Relaxed structures: Rb2AuCl

In Rb2AuCl, one Cl atom in 7 was replaced by S, Se or Br. All runs used one cell of 28 atoms, in which the atoms and the lattice relaxed.

Rb2AuCl (R-3m), relaxed in LDA (our DFT code):
{"group": "R-3m", "cell": {"a": 4.549, "c": 23.089}, "sites": [["Au", "3a", 0, 0, 0], ["Cl", "3b", 0, 0, 0.5], ["Rb", "6c", 0, 0, 0.2454]]}

Rb2AuCl (R-3m), relaxed in r2SCAN+D4 (our DFT code):
{"group": "R-3m", "cell": {"a": 4.736, "c": 23.767}, "sites": [["Au", "3a", 0, 0, 0], ["Cl", "3b", 0, 0, 0.5], ["Rb", "6c", 0, 0, 0.245]]}

S substituting for Cl in Rb2AuCl (R-3m), 1 in 7, spin-polarized, relaxed in HSE06 (our DFT code):
{"group": "R-3", "cell": {"a": 12.913, "c": 23.963}, "sites": [["Au", "3a", 0, 0, 0], ["Au", "18f", 0.0493, 0.2355, 0.6648], ["Cl", "18f", 0.0438, 0.2341, 0.1665], ["Rb", "6c", 0, 0, 0.2443], ["Rb", "18f", 0.0464, 0.2378, 0.9111], ["Rb", "18f", 0.0506, 0.2464, 0.4238], ["S", "3b", 0, 0, 0.5]]}

S substituting for Cl in Rb2AuCl (R-3m), 1 in 7, spin-polarized, relaxed in PBEsol (VASP):
{"group": "R-3", "cell": {"a": 12.542, "c": 23.369}, "sites": [["Au", "3a", 0, 0, 0], ["Au", "18f", 0.0488, 0.2351, 0.6649], ["Cl", "18f", 0.0438, 0.2337, 0.1664], ["Rb", "6c", 0, 0, 0.2454], ["Rb", "18f", 0.0464, 0.2382, 0.9121], ["Rb", "18f", 0.0501, 0.2452, 0.4229], ["S", "3b", 0, 0, 0.5]]}

S substituting for Cl in Rb2AuCl (R-3m), 1 in 7, spin-polarized, relaxed in r2SCAN (our DFT code):
{"group": "R-3", "cell": {"a": 12.713, "c": 23.577}, "sites": [["Au", "3a", 0, 0, 0], ["Au", "18f", 0.0494, 0.2349, 0.6648], ["Cl", "18f", 0.0437, 0.2338, 0.1663], ["Rb", "6c", 0, 0, 0.2452], ["Rb", "18f", 0.0462, 0.2381, 0.9122], ["Rb", "18f", 0.0507, 0.2466, 0.4226], ["S", "3b", 0, 0, 0.5]]}

S substituting for Cl in Rb2AuCl (R-3m), 1 in 7, spin-polarized, relaxed in LDA (our DFT code):
{"group": "R-3", "cell": {"a": 12.101, "c": 22.886}, "sites": [["Au", "3a", 0, 0, 0], ["Au", "18f", 0.048, 0.2363, 0.6661], ["Cl", "18f", 0.0449, 0.2351, 0.1664], ["Rb", "6c", 0, 0, 0.2453], ["Rb", "18f", 0.0463, 0.2382, 0.9122], ["Rb", "18f", 0.0495, 0.2424, 0.4218], ["S", "3b", 0, 0, 0.5]]}

S substituting for Cl in Rb2AuCl (R-3m), 1 in 7, spin-polarized, relaxed in r2SCAN+D4 (our DFT code):
{"group": "R-3", "cell": {"a": 12.653, "c": 23.454}, "sites": [["Au", "3b", 0, 0, 0.5], ["Au", "18f", 0.0494, 0.8146, 0.1647], ["Cl", "18f", 0.0437, 0.8099, 0.6663], ["Rb", "6c", 0, 0, 0.2547], ["Rb", "18f", 0.0461, 0.8081, 0.4123], ["Rb", "18f", 0.051, 0.8041, 0.9226], ["S", "3a", 0, 0, 0]]}

Se substituting for Cl in Rb2AuCl (R-3m), 1 in 7, spin-polarized, relaxed in HSE06 (our DFT code):
{"group": "R-3", "cell": {"a": 12.957, "c": 23.981}, "sites": [["Au", "3a", 0, 0, 0], ["Au", "18f", 0.0511, 0.2349, 0.6641], ["Cl", "18f", 0.0422, 0.2323, 0.1666], ["Rb", "6c", 0, 0, 0.2446], ["Rb", "18f", 0.0454, 0.2373, 0.9111], ["Rb", "18f", 0.0524, 0.2522, 0.423], ["Se", "3b", 0, 0, 0.5]]}

Se substituting for Cl in Rb2AuCl (R-3m), 1 in 7, spin-polarized, relaxed in PBEsol (VASP):
{"group": "R-3", "cell": {"a": 12.598, "c": 23.314}, "sites": [["Au", "3a", 0, 0, 0], ["Au", "18f", 0.0508, 0.2335, 0.6638], ["Cl", "18f", 0.0417, 0.2318, 0.1663], ["Rb", "6c", 0, 0, 0.2455], ["Rb", "18f", 0.0451, 0.2377, 0.9123], ["Rb", "18f", 0.0525, 0.2523, 0.4222], ["Se", "3b", 0, 0, 0.5]]}

Se substituting for Cl in Rb2AuCl (R-3m), 1 in 7, spin-polarized, relaxed in r2SCAN (our DFT code):
{"group": "R-3", "cell": {"a": 12.762, "c": 23.552}, "sites": [["Au", "3b", 0, 0, 0.5], ["Au", "18f", 0.0516, 0.8178, 0.1638], ["Cl", "18f", 0.0418, 0.8097, 0.6663], ["Rb", "6c", 0, 0, 0.2547], ["Rb", "18f", 0.0449, 0.8074, 0.4123], ["Rb", "18f", 0.0533, 0.8002, 0.9219], ["Se", "3a", 0, 0, 0]]}

Se substituting for Cl in Rb2AuCl (R-3m), 1 in 7, spin-polarized, relaxed in LDA (our DFT code):
{"group": "R-3", "cell": {"a": 12.178, "c": 22.761}, "sites": [["Au", "3b", 0, 0, 0.5], ["Au", "18f", 0.0505, 0.818, 0.1646], ["Cl", "18f", 0.0421, 0.8091, 0.6657], ["Rb", "6c", 0, 0, 0.2554], ["Rb", "18f", 0.0446, 0.8064, 0.4129], ["Rb", "18f", 0.0532, 0.8017, 0.921], ["Se", "3a", 0, 0, 0]]}

Se substituting for Cl in Rb2AuCl (R-3m), 1 in 7, spin-polarized, relaxed in r2SCAN+D4 (our DFT code):
{"group": "R-3", "cell": {"a": 12.701, "c": 23.435}, "sites": [["Au", "3b", 0, 0, 0.5], ["Au", "18f", 0.0517, 0.8184, 0.1638], ["Cl", "18f", 0.0415, 0.8094, 0.6661], ["Rb", "6c", 0, 0, 0.2549], ["Rb", "18f", 0.0447, 0.8071, 0.4125], ["Rb", "18f", 0.0534, 0.8, 0.9219], ["Se", "3a", 0, 0, 0]]}

Br substituting for Cl in Rb2AuCl (R-3m), 1 in 7, relaxed in HSE06 (our DFT code):
{"group": "R-3", "cell": {"a": 12.85, "c": 24.284}, "sites": [["Au", "3a", 0, 0, 0], ["Au", "18f", 0.0505, 0.2381, 0.6662], ["Br", "3b", 0, 0, 0.5], ["Cl", "18f", 0.0457, 0.2364, 0.1668], ["Rb", "6c", 0, 0, 0.2442], ["Rb", "18f", 0.0461, 0.2371, 0.9105], ["Rb", "18f", 0.0501, 0.2451, 0.4215]]}

Br substituting for Cl in Rb2AuCl (R-3m), 1 in 7, relaxed in PBEsol (VASP):
{"group": "R-3", "cell": {"a": 12.481, "c": 23.727}, "sites": [["Au", "3a", 0, 0, 0], ["Au", "18f", 0.0512, 0.2376, 0.6661], ["Br", "3b", 0, 0, 0.5], ["Cl", "18f", 0.0455, 0.2365, 0.1666], ["Rb", "6c", 0, 0, 0.245], ["Rb", "18f", 0.0458, 0.237, 0.9116], ["Rb", "18f", 0.0508, 0.2457, 0.4204]]}

Br substituting for Cl in Rb2AuCl (R-3m), 1 in 7, relaxed in r2SCAN (our DFT code):
{"group": "R-3", "cell": {"a": 12.646, "c": 23.926}, "sites": [["Au", "3b", 0, 0, 0.5], ["Au", "18f", 0.051, 0.8132, 0.166], ["Br", "3a", 0, 0, 0], ["Cl", "18f", 0.0454, 0.809, 0.6667], ["Rb", "6c", 0, 0, 0.2549], ["Rb", "18f", 0.0459, 0.8088, 0.4116], ["Rb", "18f", 0.0506, 0.805, 0.9204]]}

Br substituting for Cl in Rb2AuCl (R-3m), 1 in 7, relaxed in LDA (our DFT code):
{"group": "R-3", "cell": {"a": 12.087, "c": 23.117}, "sites": [["Au", "3b", 0, 0, 0.5], ["Au", "18f", 0.0517, 0.8151, 0.166], ["Br", "3a", 0, 0, 0], ["Cl", "18f", 0.0449, 0.8084, 0.6663], ["Rb", "6c", 0, 0, 0.2551], ["Rb", "18f", 0.0452, 0.8081, 0.4122], ["Rb", "18f", 0.0517, 0.805, 0.9199]]}

Br substituting for Cl in Rb2AuCl (R-3m), 1 in 7, relaxed in r2SCAN+D4 (our DFT code):
{"group": "R-3", "cell": {"a": 12.581, "c": 23.817}, "sites": [["Au", "3a", 0, 0, 0], ["Au", "18f", 0.0512, 0.2375, 0.666], ["Br", "3b", 0, 0, 0.5], ["Cl", "18f", 0.0453, 0.2365, 0.1666], ["Rb", "6c", 0, 0, 0.245], ["Rb", "18f", 0.0457, 0.2371, 0.9117], ["Rb", "18f", 0.0509, 0.2458, 0.4204]]}
